Computed properties of Hg2Sn2AsSb3 (C2)

Hg2Sn2AsSb3 was modelled from Cd2Sn2AsSb3 (C2) by replacing Cd by Hg.

The geometry is from r2SCAN (VASP, 450 eV cutoff) under symmetry constraints. Values from the machine-learned potential PET-OMAD-S and vdW-DF2 (VASP) follow a separate relaxation.

Computing times, on virtual CPUs of a shared Intel Xeon server
Method | k-points | One run
r2SCAN (VASP) | 6×6×6 | 3.6 min on 6 CPUs
vdW-DF2 (VASP) | 6×6×6 | 5.1 min on 4 CPUs
PET-OMAD-S | n/a | under 1 s on 1 CPU
One run is the wall time to compute the 8-atom cell from scratch, at fixed geometry with those k-points, plus any analysis of its bands, orbitals and charges, which differs between methods.

vdW-DF2 is the second nonlocal van der Waals functional, made for molecules. The density of states is a broadened average over interpolated bands, and can be 20% or more from the value at the Fermi level itself.

The crystal is monoclinic (C2). Its primitive cell in extended XYZ format, in Å:
8
Lattice="-3.2332 -3.1668 6.3852 3.2332 -3.1668 6.3852 0 6.4537 -0.0053" pbc="T T T"
As 1.683 0.06 6.383
Hg 0.001 4.773 1.531
Hg 0.001 -4.652 11.234
Sn 0.15 -1.473 7.931
Sn 0.15 1.593 4.834
Sb -1.546 -3.167 6.385
Sb -1.526 0.122 9.572
Sb -1.526 -0.002 3.193

At 0 K, PET-OMAD-S finds no imaginary vibration in a supercell of 64 atoms.

Method | Formation energy (eV/atom) | Volume per atom (Å³) | Bulk modulus (GPa) | Density of states at E_F (states/eV per atom)
r2SCAN | 0.004 | 33.29 | n/a | 0.04
PET-OMAD-S | 0.043 | 32.53 | 45 | n/a
vdW-DF2 | 0.117 | 38.51 | n/a | 0.16

It has no band gap in r2SCAN.